Trigonal Si2HfVN4 from first principles

Si2HfVN4 was derived from Cr2HfVN4 (R3m; itself made from HfN by substitution) by replacing Cr by Al, then replacing Al by Si.

We optimised the atoms and lattice with plane-wave PBEsol in Quantum ESPRESSO, keeping the symmetry. We then ran r2SCAN (VASP) and v2-sregTM (VASP) on the result. For comparison we relaxed it with the machine-learned potential PET-OMat-S.

Computing times, on virtual CPUs of a shared Intel Xeon server
Method | k-points | One run
PBEsol (Quantum ESPRESSO) | 14×14×14 | 5.4 min on 16 CPUs
r2SCAN (VASP) | 14×14×14 | not given
v2-sregTM (VASP) | 14×14×14 | not given
PET-OMat-S | n/a | under 1 s on 1 CPU
PBEsol+DMFT (w2dynamics) | 14×14×14 | not given
One run is the wall time to compute the 8-atom cell from scratch, at fixed geometry with those k-points, plus any analysis of its bands, orbitals and charges, which differs between methods. DMFT's k-points and times are for primitive cells, which can have fewer atoms, and one run covers its bands and all the iterations of its loop.

A machine-learned potential finds that this structure, once disturbed, distorts and gains at least 265 meV per atom. v2-sregTM is a simplified and regularised form of Tao and Mo's meta-GGA. The density of states is a broadened average over interpolated bands, and can be 20% or more from the value at the Fermi level itself. The spins were started parallel, and another order may lie lower.

Formation energy (eV/atom): PBEsol gives −0.825, PET-OMat-S gives −0.669
Spin moment per atom (μB): PBEsol gives 0.09, r2SCAN gives 0.26, v2-sregTM gives 0.16
Volume per atom (Å³): PBEsol gives 9.11, PET-OMat-S gives 9.49
Density of states at E_F (states/eV per atom): PBEsol gives 0.43, r2SCAN gives 0.33, v2-sregTM gives 0.38

It has no band gap in PBEsol, and the states at the Fermi level are mainly V d and Hf d. Dynamical mean-field theory (PBEsol+DMFT in w2dynamics; U = 5.8 eV and J = 0.64 eV on V d; a static U of 6 eV on N p) describes the paramagnet at 600 K. Such results depend on U and J, and some true Mott insulators stay metals. The paramagnet is a metal whose quasiparticles are damped, so its mass enhancement is rough. It has a mass enhancement of 2.0 and unscreened d moments of up to 1.1 μB.

At 0 K, PET-OMat-S finds it unstable, with imaginary vibration at the zone centre (down to 134i cm⁻¹).

The crystal is trigonal (R3m). Its primitive cell in extended XYZ format, in Å:
8
Lattice="2.8528 0 0 -1.4264 -2.4706 0 0 1.6471 -10.3356" pbc="T T T"
N 1.426 0.824 -8.838
N 1.426 -0.824 -6.035
N 0 0 -3.892
N 0 -1.647 -1.79
V 0 0 -7.747
Si 1.426 0.824 -5.187
Si 1.426 -0.824 -2.695
Hf 1.426 -0.824 -10.326